Relaxed structures: Ru2BiO6

Biaxial strain was applied to Ru2BiO6 in the (0001) plane. Positive strain is tensile. Indices refer to the conventional cell of the ordered crystal (P-31m). The atoms and the rest of the lattice relaxed, so that the only stress is the imposed one.

Ru2BiO6 (P-31m), relaxed in PBEsol (VASP):
{"group": "P-31m", "cell": {"a": 5.222, "c": 4.75}, "sites": [["Bi", "1a", 0, 0, 0], ["O", "6k", 0, 0.3718, 0.2816], ["Ru", "2d", "1/3", "2/3", 0.5]]}

Ru2BiO6 (P-31m), relaxed in OFR2 (VASP):
{"group": "P-31m", "cell": {"a": 5.236, "c": 4.722}, "sites": [["Bi", "1a", 0, 0, 0], ["O", "6k", 0, 0.372, 0.2795], ["Ru", "2d", "1/3", "2/3", 0.5]]}

Ru2BiO6 (P-31m), +1% biaxial strain in the (0001) plane, relaxed in r2SCAN (VASP):
{"group": "P-31m", "cell": {"a": 5.296, "c": 4.676}, "sites": [["Bi", "1a", 0, 0, 0], ["O", "6k", 0, 0.3728, 0.2807], ["Ru", "2d", "1/3", "2/3", 0.5]]}

Ru2BiO6 (P-31m), +1% biaxial strain in the (0001) plane, relaxed in PBEsol (VASP):
{"group": "P-31m", "cell": {"a": 5.274, "c": 4.671}, "sites": [["Bi", "1a", 0, 0, 0], ["O", "6k", 0, 0.3732, 0.2812], ["Ru", "2d", "1/3", "2/3", 0.5]]}

Ru2BiO6 (P-31m), +1% biaxial strain in the (0001) plane, relaxed in OFR2 (VASP):
{"group": "P-31m", "cell": {"a": 5.289, "c": 4.643}, "sites": [["Bi", "1a", 0, 0, 0], ["O", "6k", 0, 0.3733, 0.279], ["Ru", "2d", "1/3", "2/3", 0.5]]}

Ru2BiO6 (P-31m), +2% biaxial strain in the (0001) plane, relaxed in r2SCAN (VASP):
{"group": "P-31m", "cell": {"a": 5.349, "c": 4.604}, "sites": [["Bi", "1a", 0, 0, 0], ["O", "6k", 0, 0.3737, 0.2804], ["Ru", "2d", "1/3", "2/3", 0.5]]}

Ru2BiO6 (P-31m), +2% biaxial strain in the (0001) plane, relaxed in PBEsol (VASP):
{"group": "P-31m", "cell": {"a": 5.327, "c": 4.596}, "sites": [["Bi", "1a", 0, 0, 0], ["O", "6k", 0, 0.3743, 0.2809], ["Ru", "2d", "1/3", "2/3", 0.5]]}

Ru2BiO6 (P-31m), +2% biaxial strain in the (0001) plane, relaxed in OFR2 (VASP):
{"group": "P-31m", "cell": {"a": 5.341, "c": 4.567}, "sites": [["Bi", "1a", 0, 0, 0], ["O", "6k", 0, 0.3742, 0.2787], ["Ru", "2d", "1/3", "2/3", 0.5]]}

Ru2BiO6 (P-31m), +3% biaxial strain in the (0001) plane, relaxed in r2SCAN (VASP):
{"group": "P-31m", "cell": {"a": 5.401, "c": 4.534}, "sites": [["Bi", "1a", 0, 0, 0], ["O", "6k", 0, 0.3742, 0.2803], ["Ru", "2d", "1/3", "2/3", 0.5]]}

Ru2BiO6 (P-31m), +3% biaxial strain in the (0001) plane, relaxed in PBEsol (VASP):
{"group": "P-31m", "cell": {"a": 5.379, "c": 4.523}, "sites": [["Bi", "1a", 0, 0, 0], ["O", "6k", 0, 0.375, 0.2807], ["Ru", "2d", "1/3", "2/3", 0.5]]}

Ru2BiO6 (P-31m), +3% biaxial strain in the (0001) plane, relaxed in OFR2 (VASP):
{"group": "P-31m", "cell": {"a": 5.393, "c": 4.495}, "sites": [["Bi", "1a", 0, 0, 0], ["O", "6k", 0, 0.3748, 0.2785], ["Ru", "2d", "1/3", "2/3", 0.5]]}

Ru2BiO6 (P-31m), +3% biaxial strain in the (0001) plane, other dimensions held, relaxed in r2SCAN (VASP):
{"group": "P-31m", "cell": {"a": 5.401, "c": 4.752}, "sites": [["Bi", "1a", 0, 0, 0], ["O", "6k", 0, 0.3737, 0.2873], ["Ru", "2d", "1/3", "2/3", 0.5]]}

Ru2BiO6 (P-31m), +3% biaxial strain in the (0001) plane, other dimensions held, relaxed in PBEsol (VASP):
{"group": "P-31m", "cell": {"a": 5.379, "c": 4.75}, "sites": [["Bi", "1a", 0, 0, 0], ["O", "6k", 0, 0.3742, 0.2882], ["Ru", "2d", "1/3", "2/3", 0.5]]}

Ru2BiO6 (P-31m), +3% biaxial strain in the (0001) plane, other dimensions held, relaxed in OFR2 (VASP):
{"group": "P-31m", "cell": {"a": 5.393, "c": 4.722}, "sites": [["Bi", "1a", 0, 0, 0], ["O", "6k", 0, 0.374, 0.2861], ["Ru", "2d", "1/3", "2/3", 0.5]]}
